Relaxed structures: ZrGeSiO6

In ZrGeSiO6, every Zr atom was replaced by Hf, W or Pb. Each began in the structure of ZrGeSiO6, and the atoms and the lattice relaxed within its symmetry.

WGeSiO6 (P2), relaxed in r2SCAN (VASP):
{"group": "P2", "cell": {"a": 4.602, "b": 6.426, "c": 5.247, "beta": 112.56}, "sites": [["Ge", "1b", 0, 0.685, 0.5], ["O", "2e", 0.1923, 0.8413, 0.3426], ["O", "2e", 0.2888, 0.5318, 0.7387], ["O", "2e", 0.4318, 0.1265, 0.7269], ["Si", "1d", 0.5, 0.9853, 0.5], ["W", "1c", 0.5, 0.3306, 0]]}
